Crystal record: Nb3Cu (Cmmm)

Nb3Cu was built from Nb3Pd (Cmmm) by replacing Pd by Cu.

We optimised the atoms and lattice with plane-wave r2SCAN in our DFT code, keeping the symmetry. For comparison we relaxed it with PBEsol (our DFT code).

Computing times, on virtual CPUs of a shared AMD EPYC server
Method | k-points | One run
r2SCAN (our DFT code) | 13×13×4 | 44 s on 1 CPU
PBEsol (our DFT code) | 13×13×4 | 21 s on 1 CPU
v2-sregTM (VASP) | 13×13×4 | not given
r2SCAN+rVV10 (VASP) | 13×13×4 | not given
HSE06 (our DFT code) | 11×11×3 | 57 s on 2 CPUs
One run is the wall time to compute the 4-atom cell from scratch, at fixed geometry with those k-points, plus any analysis of its bands, orbitals and charges, which differs between methods.

The plasma energy is the unscreened one, from the bands' slopes on the Fermi surface, which was sampled on a fine grid of its own, and not on the k-mesh. It is not the plasmon's energy, which is shifted by transitions between bands. Among metals that have been measured, Drude fits to optical data mostly come within 10% of such values for simple and noble metals. They are up to about 40% lower for transition metals and their compounds, and lower still for strongly correlated ones. The mean over directions is a root mean square. The resistivity is only the part that phonons cause in a perfect, ordered crystal, by the Boltzmann equation with harmonic phonons and no thermal expansion. In tests, half of 74 compounds measured 1.1 to 2 times r2SCAN's value, or 1.2 to 2.1 times PBEsol's, in part from their defects. A quarter measured more, carbides often several times as much, and a few about a third less than was computed. The mean over directions is the inverse of the mean conductivity, and is near a polycrystal's value.

{"space_group": "Cmmm (No. 65)", "abc_angstrom": [3.435, 4.277, 8.973], "angles": [90, 90, 90], "sites": [["Nb", "2a", 0, 0, 0], ["Nb", "4l", 0, 0.5, 0.2685], ["Cu", "2d", 0, 0, 0.5]]}

Method | Formation energy (eV/atom) | Volume per atom (Å³) | Resistivity from phonons at 300 K (mean over directions), in μΩ cm | Drude plasma energy (mean over directions), in eV
r2SCAN | 0.025 | 16.48 | 21.0 | 5.85
PBEsol | 0.025 | 16.06 | 19.4 | 6.04

It has no band gap in r2SCAN, and the states at the Fermi level are mainly Nb d. It has none in HSE06 either.

At 0 K, r2SCAN finds no imaginary vibration in a supercell of 200 atoms. In r2SCAN it is unstable against its elements.